BaErP2O8 (P-3m1)

This crystal was derived from BaScP2O8 (P-3m1) by replacing Sc by Er.

How was it computed?
The geometry is from PBEsol (our DFT code, 420 eV cutoff) under symmetry constraints. Single-point runs followed with the hybrid HSE06 (our DFT code). Values from the machine-learned potential MACE-MPA-0 follow a separate relaxation.

Computing times, on virtual CPUs of a shared AMD EPYC server
Method | k-points | One run
PBEsol (our DFT code) | 7×7×5 | 1.7 min on 1 CPU
r2SCAN (VASP) | 7×7×5 | not given
HSE06 (our DFT code) | 7×7×5 | 12 min on 12 CPUs
MACE-MPA-0 | n/a | under 1 s on 1 CPU
One run is the wall time to compute the 12-atom cell from scratch, at fixed geometry with those k-points, plus any analysis of its bands, orbitals and charges, which differs between methods.

The formation energy's elemental references include orthorhombic P. PBEsol: Without U the 4f levels lie too near the Fermi level. HSE06: An open 4f shell can settle in one of several states, which need not be the lowest. Bulk BaErP2O8 was computed with parallel spins. At its relaxed geometry under PBEsol, the lower of two antiparallel starts ends within 15 meV per magnetic atom, so the true order is left open.

Where are the atoms?
The crystal is trigonal (P-3m1). Its primitive cell in POSCAR format:
BaErP2O8
1.0
5.3553 0 0
-2.6776 4.6378 0
0 0 7.5322
O P Er Ba
8 2 1 1
Direct
0.3333 0.6667 0.0398
0.6667 0.3333 0.9602
0.1764 0.8236 0.3121
0.8236 0.1764 0.6879
0.1764 0.3528 0.3121
0.8236 0.6472 0.6879
0.6472 0.8236 0.3121
0.3528 0.1764 0.6879
0.3333 0.6667 0.2424
0.6667 0.3333 0.7576
0 0 0.5
0 0 0

What is known of its stability?
At 0 K, MACE-MPA-0 finds no imaginary vibration in a supercell of 48 atoms.

What does the calculation predict?
Property | PBEsol | HSE06 | MACE-MPA-0
Band gap (eV) | 0.03 | 0.36 | n/a
Formation energy (eV/atom) | −2.707 | n/a | −2.887
Spin moment per atom (μB) | 0.33 | 0.33 | n/a
Volume per atom (Å³) | 15.59 | n/a | 16.70

The PBEsol gap is so narrow that the bands may be crossed or inverted.